Relaxed structures: WGe2

Films of WGe2 with (110) faces were cut to different thicknesses. Each has the bulk's composition, and bare surfaces. The in-plane lattice was held at the bulk's, and all atoms relaxed.

The (110) surface of WGe2 (I4/mmm), 4.7 Å film, relaxed in PBEsol (GPAW):
6
Lattice="4.6755 0 0 -2.3377 4.0981 0 0 0 15.3377" pbc="T T F"
Ge 0 1.441 6.274
Ge 2.338 2.657 6.274
W 2.338 0 6.887
W 0 0 8.451
Ge 2.338 1.441 9.063
Ge 0 2.657 9.063

The (110) surface of WGe2 (I4/mmm), 7.0 Å film, relaxed in PBEsol (GPAW):
9
Lattice="4.6755 0 0 -2.3377 4.0981 0 0 0 17.6754" pbc="T T F"
Ge 0 1.29 6.373
Ge 2.338 2.808 6.373
W 2.338 0 6.71
W 0 0 8.838
Ge 2.338 1.383 8.838
Ge 0 2.715 8.838
W 2.338 0 10.965
Ge 0 1.29 11.302
Ge 2.338 2.808 11.302

The (110) surface of WGe2 (I4/mmm), 9.4 Å film, relaxed in PBEsol (GPAW):
12
Lattice="4.6755 0 0 -2.3377 4.0981 0 0 0 20.013" pbc="T T F"
Ge 0 1.288 6.375
Ge 2.338 2.81 6.375
W 2.338 0 6.661
Ge 2.338 1.363 8.811
Ge 0 2.735 8.811
W 0 0 8.884
W 2.338 0 11.129
Ge 0 1.363 11.202
Ge 2.338 2.735 11.202
W 0 0 13.352
Ge 2.338 1.288 13.638
Ge 0 2.81 13.638

The (110) surface of WGe2 (I4/mmm), 11.7 Å film, relaxed in PBEsol (GPAW):
15
Lattice="4.6755 0 0 -2.3377 4.0981 0 0 0 22.3507" pbc="T T F"
Ge 0 1.288 6.379
Ge 2.338 2.811 6.379
W 2.338 0 6.666
Ge 2.338 1.364 8.803
Ge 0 2.734 8.803
W 0 0 8.898
W 2.338 0 11.175
Ge 0 1.345 11.175
Ge 2.338 2.753 11.175
W 0 0 13.452
Ge 2.338 1.364 13.548
Ge 0 2.734 13.548
W 2.338 0 15.684
Ge 0 1.288 15.972
Ge 2.338 2.811 15.972
